FeIrPt3Ni (P4mm)

FeIrPt3Ni was modelled from FeCoPt3Ni (P4mm; itself made from CoPt by substitution) by replacing Co by Ir.

Method
We optimised the atoms and lattice with plane-wave PBEsol in VASP, keeping the symmetry. We then ran r2SCAN (Quantum ESPRESSO) and LDA (GPAW) on the result. For comparison we relaxed it with the machine-learned potential PET-OMat-S.

Computing times, on virtual CPUs of a shared Intel Xeon server
Method | k-points | One run
PBEsol (VASP) | 14×14×4 | not given
LDA (GPAW) | 14×14×4 | 6.3 min on 6 CPUs
r2SCAN (Quantum ESPRESSO) | 14×14×4 | not given
PET-OMat-S | n/a | under 1 s on 1 CPU
PBEsol+DMFT (w2dynamics) | 18×18×4 | not given
One run is the wall time to compute the 6-atom cell from scratch, at fixed geometry with those k-points, plus any analysis of its bands, orbitals and charges, which differs between methods. DMFT's k-points and times are for primitive cells, which can have fewer atoms, and one run covers its bands and all the iterations of its loop.

The density of states is a broadened average over interpolated bands, and can be 20% or more from the value at the Fermi level itself. Bulk FeIrPt3Ni was computed with parallel spins. At its relaxed geometry under PBEsol, the lower of two antiparallel starts ends within 15 meV per magnetic atom, so the true order is left open.

Structure
Tetragonal, P4mm (No. 99), with a = 2.707 Å, c = 11.123 Å
Fe 1a (0, 0, 0.3264)
Ir 1a (0, 0, 0.6714)
Ni 1a (0, 0, 0.0026)
Pt 1b (1/2, 1/2, 0.1644), 1b (1/2, 1/2, 0.4910), 1b (1/2, 1/2, 0.8443)

Properties
Formation energy (eV/atom): PBEsol gives −0.058, PET-OMat-S gives −0.072
Spin moment per atom (μB): PBEsol gives 0.65, r2SCAN gives 1.03, LDA gives 0.58
Volume per atom (Å³): PBEsol gives 13.58, PET-OMat-S gives 14.13
Bulk modulus (GPa): PET-OMat-S gives 212
Density of states at E_F (states/eV per atom): PBEsol gives 1.35, r2SCAN gives 0.92, LDA gives 1.41

It has no band gap in PBEsol, and the states at the Fermi level are mainly Pt d, Ni d and Ir d. Dynamical mean-field theory (PBEsol+DMFT in w2dynamics; U = 6.6 eV and J = 0.82 eV on Fe d; U = 8.5 eV and J = 0.93 eV on Ni d) describes the paramagnet at 600 K. Such results depend on U and J. The paramagnet is a bad metal, in which d electrons of Fe scatter too strongly to form quasiparticles, so it has no mass enhancement. It has unscreened d moments of up to 2.6 μB.

Stability
At 0 K, PET-OMat-S finds no imaginary vibration at the zone centre.